Relaxed structures: LaYSc2Au4Ga4

In LaYSc2Au4Ga4, every Ga atom was replaced by Al, Si or In. Each began in the structure of LaYSc2Au4Ga4, and the atoms and the lattice relaxed within its symmetry.

LaYSc2Au4Ga4 (C2/m), relaxed in vdW-DF2 (VASP):
{"group": "C2/m", "cell": {"a": 16.61, "b": 4.601, "c": 8.025, "beta": 118.84}, "sites": [["Au", "4i", 0.142, 0, 0.4764], ["Au", "4i", 0.1452, 0.5, 0.9771], ["Ga", "4i", 0.1327, 0, 0.7961], ["Ga", "4i", 0.1455, 0.5, 0.3126], ["La", "2a", 0, 0, 0], ["Sc", "4i", 0.2472, 0.5, 0.7496], ["Y", "2d", 0, 0.5, 0.5]]}

LaYSc2Au4Al4 (C2/m), relaxed in PBEsol (our DFT code):
{"group": "C2/m", "cell": {"a": 16.044, "b": 4.445, "c": 7.725, "beta": 118.74}, "sites": [["Al", "4i", 0.1447, 0, 0.4805], ["Al", "4i", 0.1526, 0.5, 0.9843], ["Au", "4i", 0.1427, 0, 0.8083], ["Au", "4i", 0.1449, 0.5, 0.3121], ["La", "2a", 0, 0, 0], ["Sc", "4i", 0.2488, 0.5, 0.7445], ["Y", "2d", 0, 0.5, 0.5]]}

LaYSc2Au4Al4 (C2/m), relaxed in vdW-DF2 (VASP):
{"group": "C2/m", "cell": {"a": 16.673, "b": 4.568, "c": 7.944, "beta": 118.38}, "sites": [["Al", "4i", 0.1429, 0, 0.4793], ["Al", "4i", 0.1519, 0.5, 0.9836], ["Au", "4i", 0.142, 0, 0.8075], ["Au", "4i", 0.1436, 0.5, 0.3113], ["La", "2a", 0, 0, 0], ["Sc", "4i", 0.2485, 0.5, 0.7437], ["Y", "2d", 0, 0.5, 0.5]]}

LaYSc2Au4Al4 (C2/m), relaxed in HSE06 (our DFT code):
{"group": "C2/m", "cell": {"a": 16.248, "b": 4.474, "c": 7.766, "beta": 118.53}, "sites": [["Al", "4i", 0.1463, 0, 0.4818], ["Al", "4i", 0.1521, 0.5, 0.9843], ["Au", "4i", 0.1443, 0, 0.8097], ["Au", "4i", 0.1457, 0.5, 0.3134], ["La", "2a", 0, 0, 0], ["Sc", "4i", 0.2488, 0.5, 0.7457], ["Y", "2d", 0, 0.5, 0.5]]}

LaYSc2Au4Si4 (C2/m), unstable to distortion according to a learned potential, relaxed in PBEsol (our DFT code):
{"group": "C2/m", "cell": {"a": 16.418, "b": 4.255, "c": 7.386, "beta": 116.11}, "sites": [["Au", "4i", 0.1354, 0, 0.4724], ["Au", "4i", 0.1544, 0.5, 0.9879], ["La", "2a", 0, 0, 0], ["Sc", "4i", 0.2485, 0.5, 0.7314], ["Si", "4i", 0.1277, 0.5, 0.2969], ["Si", "4i", 0.1381, 0, 0.8052], ["Y", "2d", 0, 0.5, 0.5]]}

LaYSc2Au4Si4 (C2/m), unstable to distortion according to a learned potential, relaxed in vdW-DF2 (VASP):
{"group": "C2/m", "cell": {"a": 17.403, "b": 4.392, "c": 7.599, "beta": 115.8}, "sites": [["Au", "4i", 0.1448, 0, 0.4799], ["Au", "4i", 0.1472, 0.5, 0.9791], ["La", "2a", 0, 0, 0], ["Sc", "4i", 0.2491, 0.5, 0.7458], ["Si", "4i", 0.1247, 0, 0.7887], ["Si", "4i", 0.1258, 0.5, 0.2967], ["Y", "2d", 0, 0.5, 0.5]]}

LaYSc2Au4Si4 (C2/m), unstable to distortion according to a learned potential, relaxed in HSE06 (our DFT code):
{"group": "C2/m", "cell": {"a": 16.733, "b": 4.278, "c": 7.408, "beta": 115.93}, "sites": [["Au", "4i", 0.1392, 0, 0.4751], ["Au", "4i", 0.1487, 0.5, 0.9816], ["La", "2a", 0, 0, 0], ["Sc", "4i", 0.249, 0.5, 0.7397], ["Si", "4i", 0.1283, 0.5, 0.2984], ["Si", "4i", 0.1334, 0, 0.7992], ["Y", "2d", 0, 0.5, 0.5]]}

LaYSc2Au4In4 (C2/m), relaxed in PBEsol (our DFT code):
{"group": "C2/m", "cell": {"a": 15.94, "b": 4.655, "c": 8.221, "beta": 120.96}, "sites": [["Au", "4i", 0.1279, 0, 0.7926], ["Au", "4i", 0.1475, 0.5, 0.3106], ["In", "4i", 0.1265, 0, 0.4616], ["In", "4i", 0.1529, 0.5, 0.9817], ["La", "2a", 0, 0, 0], ["Sc", "4i", 0.2472, 0.5, 0.7334], ["Y", "2d", 0, 0.5, 0.5]]}

LaYSc2Au4In4 (C2/m), relaxed in vdW-DF2 (VASP):
{"group": "C2/m", "cell": {"a": 16.748, "b": 4.731, "c": 8.82, "beta": 119.62}, "sites": [["Au", "4i", 0.1028, 0, 0.7601], ["Au", "4i", 0.1498, 0.5, 0.2891], ["In", "4i", 0.1205, 0, 0.447], ["In", "4i", 0.1691, 0.5, 0.9809], ["La", "2a", 0, 0, 0], ["Sc", "4i", 0.2394, 0.5, 0.7], ["Y", "2d", 0, 0.5, 0.5]]}

LaYSc2Au4In4 (C2/m), relaxed in HSE06 (our DFT code):
{"group": "C2/m", "cell": {"a": 16.481, "b": 4.69, "c": 8.148, "beta": 119.62}, "sites": [["Au", "4i", 0.1414, 0, 0.8071], ["Au", "4i", 0.1458, 0.5, 0.3124], ["In", "4i", 0.1388, 0, 0.4737], ["In", "4i", 0.1463, 0.5, 0.9784], ["La", "2a", 0, 0, 0], ["Sc", "4i", 0.2477, 0.5, 0.7437], ["Y", "2d", 0, 0.5, 0.5]]}

LaYSc2Au4Al4 (C2/m), held on the lattice of LaYSc2Au4Ga4, relaxed in r2SCAN (our DFT code):
{"group": "C2/m", "cell": {"a": 16.174, "b": 4.445, "c": 7.723, "beta": 118.51}, "sites": [["Al", "4i", 0.1461, 0, 0.4821], ["Al", "4i", 0.1543, 0.5, 0.9859], ["Au", "4i", 0.1431, 0, 0.8087], ["Au", "4i", 0.1452, 0.5, 0.3125], ["La", "2a", 0, 0, 0], ["Sc", "4i", 0.2489, 0.5, 0.7444], ["Y", "2d", 0, 0.5, 0.5]]}

LaYSc2Au4Al4 (C2/m), held on the lattice of LaYSc2Au4Ga4, relaxed in PBEsol (our DFT code):
{"group": "C2/m", "cell": {"a": 15.939, "b": 4.425, "c": 7.687, "beta": 118.83}, "sites": [["Al", "4i", 0.144, 0, 0.8081], ["Al", "4i", 0.1526, 0.5, 0.321], ["Au", "4i", 0.142, 0, 0.4763], ["Au", "4i", 0.1445, 0.5, 0.9772], ["La", "2a", 0, 0, 0], ["Sc", "4i", 0.2488, 0.5, 0.7533], ["Y", "2d", 0, 0.5, 0.5]]}

LaYSc2Au4Al4 (C2/m), held on the lattice of LaYSc2Au4Ga4, relaxed in vdW-DF2 (VASP):
{"group": "C2/m", "cell": {"a": 16.611, "b": 4.6, "c": 8.027, "beta": 118.85}, "sites": [["Al", "4i", 0.1428, 0, 0.8065], ["Al", "4i", 0.1516, 0.5, 0.3202], ["Au", "4i", 0.142, 0, 0.4771], ["Au", "4i", 0.144, 0.5, 0.9767], ["La", "2a", 0, 0, 0], ["Sc", "4i", 0.2482, 0.5, 0.7527], ["Y", "2d", 0, 0.5, 0.5]]}

LaYSc2Au4Al4 (C2/m), held on the lattice of LaYSc2Au4Ga4, relaxed in HSE06 (our DFT code):
{"group": "C2/m", "cell": {"a": 16.167, "b": 4.462, "c": 7.744, "beta": 118.62}, "sites": [["Al", "4i", 0.1459, 0, 0.8103], ["Al", "4i", 0.152, 0.5, 0.3199], ["Au", "4i", 0.1438, 0, 0.4785], ["Au", "4i", 0.1454, 0.5, 0.9778], ["La", "2a", 0, 0, 0], ["Sc", "4i", 0.2488, 0.5, 0.7519], ["Y", "2d", 0, 0.5, 0.5]]}
